Relaxed structures: YSc4Ir5

In YSc4Ir5, every Ir atom was replaced by Ni, Ru or Pt. Each began in the structure of YSc4Ir5, and the atoms and the lattice relaxed within its symmetry.

YSc4Ir5 (P4/mmm), relaxed in r2SCAN (VASP):
{"group": "P4/mmm", "cell": {"a": 3.186, "c": 17.014}, "sites": [["Ir", "1d", 0.5, 0.5, 0.5], ["Ir", "2h", 0.5, 0.5, 0.1136], ["Ir", "2h", 0.5, 0.5, 0.3064], ["Sc", "2g", 0, 0, 0.2077], ["Sc", "2g", 0, 0, 0.4027], ["Y", "1a", 0, 0, 0]]}

YSc4Ir5 (P4/mmm), relaxed in PBEsol (VASP):
{"group": "P4/mmm", "cell": {"a": 3.155, "c": 16.903}, "sites": [["Ir", "1d", 0.5, 0.5, 0.5], ["Ir", "2h", 0.5, 0.5, 0.1133], ["Ir", "2h", 0.5, 0.5, 0.3063], ["Sc", "2g", 0, 0, 0.2076], ["Sc", "2g", 0, 0, 0.4026], ["Y", "1a", 0, 0, 0]]}

YSc4Ni5 (P4/mmm), relaxed in PBEsol (VASP):
{"group": "P4/mmm", "cell": {"a": 3.174, "c": 15.742}, "sites": [["Ni", "1d", 0.5, 0.5, 0.5], ["Ni", "2h", 0.5, 0.5, 0.1174], ["Ni", "2h", 0.5, 0.5, 0.3076], ["Sc", "2g", 0, 0, 0.2086], ["Sc", "2g", 0, 0, 0.4031], ["Y", "1a", 0, 0, 0]]}

YSc4Ru5 (P4/mmm), relaxed in PBEsol (VASP):
{"group": "P4/mmm", "cell": {"a": 3.203, "c": 16.056}, "sites": [["Ru", "1d", 0.5, 0.5, 0.5], ["Ru", "2h", 0.5, 0.5, 0.1098], ["Ru", "2h", 0.5, 0.5, 0.3047], ["Sc", "2g", 0, 0, 0.2067], ["Sc", "2g", 0, 0, 0.4023], ["Y", "1a", 0, 0, 0]]}

YSc4Pt5 (P4/mmm), relaxed in PBEsol (VASP):
{"group": "P4/mmm", "cell": {"a": 3.318, "c": 16.322}, "sites": [["Pt", "1d", 0.5, 0.5, 0.5], ["Pt", "2h", 0.5, 0.5, 0.1185], ["Pt", "2h", 0.5, 0.5, 0.3098], ["Sc", "2g", 0, 0, 0.2095], ["Sc", "2g", 0, 0, 0.4038], ["Y", "1a", 0, 0, 0]]}

YSc4Ni5 (P4/mmm), held on the lattice of YSc4Ir5, relaxed in r2SCAN (VASP):
{"group": "P4/mmm", "cell": {"a": 3.178, "c": 17.083}, "sites": [["Ni", "1d", 0.5, 0.5, 0.5], ["Ni", "2h", 0.5, 0.5, 0.1162], ["Ni", "2h", 0.5, 0.5, 0.3056], ["Sc", "2g", 0, 0, 0.208], ["Sc", "2g", 0, 0, 0.4028], ["Y", "1a", 0, 0, 0]]}

YSc4Ni5 (P4/mmm), held on the lattice of YSc4Ir5, relaxed in PBEsol (VASP):
{"group": "P4/mmm", "cell": {"a": 3.148, "c": 16.967}, "sites": [["Ni", "1d", 0.5, 0.5, 0.5], ["Ni", "2h", 0.5, 0.5, 0.1156], ["Ni", "2h", 0.5, 0.5, 0.3055], ["Sc", "2g", 0, 0, 0.2078], ["Sc", "2g", 0, 0, 0.4027], ["Y", "1a", 0, 0, 0]]}
